Relaxed structures: Sc4Se3Te3

In Sc4Se3Te3, a fraction x of the Te atoms was replaced by S. Every composition used one cell of 20 atoms with 6 of these sites, and the atoms and the lattice relaxed.

Sc4Se3Te3 (C2/m), relaxed in HSE06+D3 (VASP):
{"group": "C2/m", "cell": {"a": 6.892, "b": 3.985, "c": 19.989, "beta": 96.63}, "sites": [["Sc", "4i", 0.1956, 0, 0.5863], ["Sc", "4i", 0.1998, 0.5, 0.0995], ["Se", "2d", 0, 0.5, 0.5], ["Se", "4i", 0.1127, 0.5, 0.8379], ["Te", "2a", 0, 0, 0], ["Te", "4i", 0.1109, 0, 0.3326]]}

Sc4Se3Te3 (C2/m), relaxed in rev-vdW-DF2 (VASP):
{"group": "C2/m", "cell": {"a": 6.875, "b": 3.977, "c": 19.61, "beta": 96.73}, "sites": [["Sc", "4i", 0.196, 0, 0.587], ["Sc", "4i", 0.2004, 0.5, 0.1014], ["Se", "2d", 0, 0.5, 0.5], ["Se", "4i", 0.1113, 0.5, 0.8333], ["Te", "2a", 0, 0, 0], ["Te", "4i", 0.1095, 0, 0.3287]]}

Sc4Se3Te3 (C2/m), relaxed in r2SCAN+D3(BJ) (VASP):
{"group": "C2/m", "cell": {"a": 6.896, "b": 3.986, "c": 19.67, "beta": 96.73}, "sites": [["Sc", "4i", 0.1959, 0, 0.5871], ["Sc", "4i", 0.2003, 0.5, 0.101], ["Se", "2d", 0, 0.5, 0.5], ["Se", "4i", 0.1118, 0.5, 0.8351], ["Te", "2a", 0, 0, 0], ["Te", "4i", 0.1099, 0, 0.3299]]}

Sc8Se6Te5S (Pm), relaxed in rev-vdW-DF2 (VASP):
{"group": "Pm", "cell": {"a": 6.828, "b": 3.95, "c": 19.534, "beta": 96.84}, "sites": [["S", "1a", 0.8858, 0, 0.6521], ["Sc", "1a", 0.1875, 0, 0.5915], ["Sc", "1a", 0.296, 0, 0.8965], ["Sc", "1a", 0.6994, 0, 0.101], ["Sc", "1a", 0.8035, 0, 0.4152], ["Sc", "1b", 0.1999, 0.5, 0.1013], ["Sc", "1b", 0.3082, 0.5, 0.4158], ["Sc", "1b", 0.7114, 0.5, 0.5942], ["Sc", "1b", 0.798, 0.5, 0.8971], ["Se", "1a", 0.389, 0, 0.1677], ["Se", "1a", 0.5023, 0, 0.5043], ["Se", "1a", 0.609, 0, 0.8311], ["Se", "1b", 0.0028, 0.5, 0.502], ["Se", "1b", 0.1071, 0.5, 0.8299], ["Se", "1b", 0.8885, 0.5, 0.1674], ["Te", "1a", 0.1107, 0, 0.3306], ["Te", "1a", 0.9989, 0, 0.9991], ["Te", "1b", 0.394, 0.5, 0.6748], ["Te", "1b", 0.4978, 0.5, 0.9989], ["Te", "1b", 0.6103, 0.5, 0.3295]]}

Sc8Se6Te5S (Pm), relaxed in r2SCAN+D3(BJ) (VASP):
{"group": "Pm", "cell": {"a": 6.846, "b": 3.959, "c": 19.582, "beta": 96.85}, "sites": [["S", "1a", 0.8857, 0, 0.6512], ["Sc", "1a", 0.188, 0, 0.5918], ["Sc", "1a", 0.296, 0, 0.8965], ["Sc", "1a", 0.6994, 0, 0.1006], ["Sc", "1a", 0.8038, 0, 0.4152], ["Sc", "1b", 0.1998, 0.5, 0.1009], ["Sc", "1b", 0.308, 0.5, 0.4159], ["Sc", "1b", 0.7113, 0.5, 0.5943], ["Sc", "1b", 0.7977, 0.5, 0.8973], ["Se", "1a", 0.3885, 0, 0.1659], ["Se", "1a", 0.5024, 0, 0.5044], ["Se", "1a", 0.6094, 0, 0.8325], ["Se", "1b", 0.0029, 0.5, 0.5023], ["Se", "1b", 0.1071, 0.5, 0.8313], ["Se", "1b", 0.8881, 0.5, 0.1657], ["Te", "1a", 0.1111, 0, 0.3319], ["Te", "1a", 0.9988, 0, 0.999], ["Te", "1b", 0.3938, 0.5, 0.6739], ["Te", "1b", 0.4977, 0.5, 0.9987], ["Te", "1b", 0.6105, 0.5, 0.3309]]}

Sc8Se6Te3S3 (P2/m), relaxed in rev-vdW-DF2 (VASP):
{"group": "P2/m", "cell": {"a": 6.709, "b": 3.874, "c": 19.267, "beta": 96.01}, "sites": [["S", "1e", 0.5, 0.5, 0], ["S", "2m", 0.1213, 0, 0.3468], ["Sc", "2m", 0.1851, 0, 0.5907], ["Sc", "2m", 0.3211, 0, 0.9088], ["Sc", "2n", 0.2023, 0.5, 0.0984], ["Sc", "2n", 0.2974, 0.5, 0.4073], ["Se", "1f", 0, 0.5, 0.5], ["Se", "1g", 0.5, 0, 0.5], ["Se", "2m", 0.3844, 0, 0.1686], ["Se", "2n", 0.1252, 0.5, 0.8386], ["Te", "1a", 0, 0, 0], ["Te", "2n", 0.3859, 0.5, 0.6775]]}

Sc8Se6Te3S3 (P2/m), relaxed in r2SCAN+D3(BJ) (VASP):
{"group": "P2/m", "cell": {"a": 6.727, "b": 3.882, "c": 19.338, "beta": 96.14}, "sites": [["S", "1e", 0.5, 0.5, 0], ["S", "2m", 0.1208, 0, 0.3482], ["Sc", "2m", 0.1856, 0, 0.5907], ["Sc", "2m", 0.3197, 0, 0.9088], ["Sc", "2n", 0.2018, 0.5, 0.0983], ["Sc", "2n", 0.2971, 0.5, 0.4077], ["Se", "1f", 0, 0.5, 0.5], ["Se", "1g", 0.5, 0, 0.5], ["Se", "2m", 0.3848, 0, 0.1667], ["Se", "2n", 0.1247, 0.5, 0.8398], ["Te", "1a", 0, 0, 0], ["Te", "2n", 0.3868, 0.5, 0.6761]]}

Sc8Se6TeS5 (P2/m), relaxed in rev-vdW-DF2 (VASP):
{"group": "P2/m", "cell": {"a": 6.629, "b": 3.821, "c": 18.559, "beta": 96.96}, "sites": [["S", "1a", 0, 0, 0], ["S", "2m", 0.1122, 0, 0.3398], ["S", "2n", 0.388, 0.5, 0.6605], ["Sc", "2m", 0.1999, 0, 0.5976], ["Sc", "2m", 0.2927, 0, 0.8967], ["Sc", "2n", 0.183, 0.5, 0.0954], ["Sc", "2n", 0.3004, 0.5, 0.4024], ["Se", "1f", 0, 0.5, 0.5], ["Se", "1g", 0.5, 0, 0.5], ["Se", "2m", 0.3829, 0, 0.1698], ["Se", "2n", 0.1055, 0.5, 0.8224], ["Te", "1e", 0.5, 0.5, 0]]}

Sc8Se6TeS5 (P2/m), relaxed in r2SCAN+D3(BJ) (VASP):
{"group": "P2/m", "cell": {"a": 6.642, "b": 3.827, "c": 18.564, "beta": 96.96}, "sites": [["S", "1a", 0, 0, 0], ["S", "2m", 0.1126, 0, 0.3406], ["S", "2n", 0.3876, 0.5, 0.6597], ["Sc", "2m", 0.1997, 0, 0.5974], ["Sc", "2m", 0.2937, 0, 0.8965], ["Sc", "2n", 0.1837, 0.5, 0.0956], ["Sc", "2n", 0.3006, 0.5, 0.4026], ["Se", "1f", 0, 0.5, 0.5], ["Se", "1g", 0.5, 0, 0.5], ["Se", "2m", 0.3822, 0, 0.1691], ["Se", "2n", 0.1061, 0.5, 0.8236], ["Te", "1e", 0.5, 0.5, 0]]}

Sc4Se3S3 (C2/m), relaxed in HSE06+D3 (VASP):
{"group": "C2/m", "cell": {"a": 6.551, "b": 3.784, "c": 18.719, "beta": 96.75}, "sites": [["S", "2a", 0, 0, 0], ["S", "4i", 0.113, 0, 0.34], ["Sc", "4i", 0.1968, 0.5, 0.0897], ["Sc", "4i", 0.1994, 0, 0.5974], ["Se", "2d", 0, 0.5, 0.5], ["Se", "4i", 0.1117, 0.5, 0.8361]]}

Sc4Se3S3 (C2/m), relaxed in rev-vdW-DF2 (VASP):
{"group": "C2/m", "cell": {"a": 6.533, "b": 3.775, "c": 18.315, "beta": 96.84}, "sites": [["S", "2a", 0, 0, 0], ["S", "4i", 0.1117, 0, 0.3353], ["Sc", "4i", 0.197, 0.5, 0.0908], ["Sc", "4i", 0.1999, 0, 0.5994], ["Se", "2d", 0, 0.5, 0.5], ["Se", "4i", 0.1105, 0.5, 0.8316]]}

Sc4Se3S3 (C2/m), relaxed in r2SCAN+D3(BJ) (VASP):
{"group": "C2/m", "cell": {"a": 6.548, "b": 3.782, "c": 18.336, "beta": 96.83}, "sites": [["S", "2a", 0, 0, 0], ["S", "4i", 0.1123, 0, 0.3363], ["Sc", "4i", 0.1971, 0.5, 0.0912], ["Sc", "4i", 0.1995, 0, 0.5992], ["Se", "2d", 0, 0.5, 0.5], ["Se", "4i", 0.1109, 0.5, 0.8326]]}
